Monoclinic Ta3GeAs5 from first principles

This crystal was modelled from TaGe2 (P6222) by replacing 83.3% of the Ge by As in an ordered pattern.

How was it computed?
We optimised the atoms and lattice with plane-wave PBEsol, keeping the symmetry. For comparison we relaxed it with the machine-learned potential PET-OMat-S and r2SCAN.

Computing times, on virtual CPUs of a shared AMD EPYC server
Method | k-points | One run
PBEsol | 7×7×5 | 95 s on 1 CPU
r2SCAN | 7×7×5 | 70 s on 1 CPU
PET-OMat-S | n/a | under 1 s on 1 CPU
One run is the wall time to compute the 9-atom cell from scratch, at fixed geometry with those k-points, plus any analysis of its bands, orbitals and charges, which differs between methods.

The density of states is a broadened average over interpolated bands, and can be 20% or more from the value at the Fermi level itself.

Where are the atoms?
data_Ta3GeAs5
_symmetry_space_group_name_H-M 'C2'
_symmetry_Int_Tables_number 5
_cell_length_a 4.938
_cell_length_b 8.498
_cell_length_c 6.996
_cell_angle_alpha 90
_cell_angle_beta 90.84
_cell_angle_gamma 90
loop_
_atom_site_label
_atom_site_fract_x
_atom_site_fract_y
_atom_site_fract_z
As1 0.2547 0.4178 0.6717
As2 0.2484 0.0824 0.6672
As3 0 0.1592 0
Ge1 0 0.835 0
Ta1 0.2475 0.2519 0.3298
Ta2 0 0.5017 0

What does the calculation predict?
Property | PBEsol | PET-OMat-S | r2SCAN
Formation energy (eV/atom) | −0.188 | −0.127 | −0.083
Volume per atom (Å³) | 16.31 | 16.94 | 16.64
Bulk modulus (GPa) | 158 | 143 | 151
Density of states within 0.4 eV of E_F (states/eV per atom) | 0.50 | n/a | 0.47
Shear modulus (GPa) | 59 | 58 | 50

It has no band gap in PBEsol, and the states at the Fermi level are mainly Ta d and As p.

What is known of its stability?
At 0 K, PBEsol finds no imaginary vibration at the zone centre, though PET-OMat-S finds a vibration that is very soft or unstable. Its PBEsol energy of mixing from TaGe2 and TaAs2 in the P6222 structure is +12 meV/atom.